Crystal record: HfZrPd2Sn2 (P-4m2)

HfZrPd2Sn2 was built from ZrPtSn (F-43m) by replacing Pt by Pd, then making a 1 + 1 superlattice of Zr and Hf (001) planes.

The geometry is from PBEsol (VASP, 450 eV cutoff) under symmetry constraints. Single-point runs followed with G0W0@PBE (VASP) and TASK (GPAW). Values from the machine-learned potential PET-OMat-S follow a separate relaxation.

Computing times, on virtual CPUs of a shared server
Method | k-points | One run
PBEsol (VASP) | 6×6×4 | not given
TASK (GPAW) | 6×6×4 | 3.4 min on 2 CPUs
HSE06@PBE (GPAW) | 3×3×2 | 66 s on 2 CPUs
G0W0@PBE (VASP) | 3×3×2 | not given
PET-OMat-S | n/a | under 1 s on 1 CPU
One run is the wall time to compute the 6-atom cell from scratch, at fixed geometry with those k-points, plus any analysis of its bands, orbitals and charges, which differs between methods.

The G0W0@PBE k-mesh misses a band edge, which was reached by a step of 0.18 eV along the PBEsol bands.

Property | Method and value
Band gap (eV) | PBEsol gives 0.45, G0W0@PBE gives 0.70, TASK gives 0.62
Formation energy (eV/atom) | PBEsol gives −0.805, PET-OMat-S gives −0.757
Volume per atom (Å³) | PBEsol gives 20.77, PET-OMat-S gives 21.58
Bulk modulus (GPa) | PET-OMat-S gives 117
Harmonic-mean hole mass (m_e) | PBEsol gives 0.54

In PBEsol the gap is nearly direct in this ordered cell; the valence edge is mainly Zr d, Hf d and Pd p; the conduction edge is mainly Pd d and Zr d.

At 0 K, PBEsol finds no imaginary vibration at the zone centre.

The crystal is tetragonal (P-4m2). Its primitive cell in extended XYZ format, in Å:
6
Lattice="0 -4.4501 0 -4.4501 0 0 0 0 -6.2942" pbc="T T T"
Hf -2.225 -2.225 0
Zr 0 0 -3.147
Sn 0 0 0
Sn -2.225 -2.225 -3.147
Pd 0 -2.225 -4.737
Pd -2.225 0 -1.557